Monoclinic TaNbPd6 from first principles

TaNbPd6 was modelled from NbPt3 (Pmmn) by replacing Pt by Pd, then making a 2 + 2 superlattice of Nb and Ta (010) planes.

Structure relaxed by r2SCAN in the program VASP. Relaxed separately: PBEsol (VASP), the machine-learned potential MACE-MPA-0 and SOGGA (VASP).

Computing times, on virtual CPUs of a shared Intel Xeon server
Method | k-points | One run
r2SCAN (VASP) | 7×7×3 | 2.8 min on 8 CPUs
PBEsol (VASP) | 7×7×3 | 3.4 min on 4 CPUs
SOGGA (VASP) | 7×7×3 | 2.9 min on 4 CPUs
MACE-MPA-0 | n/a | under 1 s on 1 CPU
One run is the wall time to compute the 16-atom cell from scratch, at fixed geometry with those k-points, plus any analysis of its bands, orbitals and charges, which differs between methods.

SOGGA is a GGA for solids, which keeps the gradient expansion to second order. The density of states is a broadened average over interpolated bands, and can be 20% or more from the value at the Fermi level itself.

{"space_group": "P21/m (No. 11)", "abc_angstrom": [4.867, 4.571, 11.009], "angles": [90, 90, 90], "sites": [["Ta", "2e", 0.156, 0.75, 0.3748], ["Nb", "2e", 0.8436, 0.25, 0.1248], ["Pd", "2e", 0.1595, 0.75, 0.1257], ["Pd", "2e", 0.842, 0.25, 0.3757], ["Pd", "2e", 0.3362, 0.25, 0.5001], ["Pd", "2e", 0.3357, 0.25, 0.0001], ["Pd", "2e", 0.3359, 0.25, 0.7494], ["Pd", "2e", 0.336, 0.25, 0.2504]]}

Property | Method and value
Formation energy (eV/atom) | r2SCAN gives −0.460, PBEsol gives −0.484, MACE-MPA-0 gives −0.450, SOGGA gives −0.489
Volume per atom (Å³) | r2SCAN gives 15.31, PBEsol gives 14.96, MACE-MPA-0 gives 15.63, SOGGA gives 14.81
Bulk modulus (GPa) | MACE-MPA-0 gives 191
Density of states within 0.4 eV of E_F (states/eV per atom) | r2SCAN gives 0.53, PBEsol gives 0.55, SOGGA gives 0.55

It has no band gap in r2SCAN.

At 0 K, MACE-MPA-0 finds no imaginary vibration in a supercell of 64 atoms.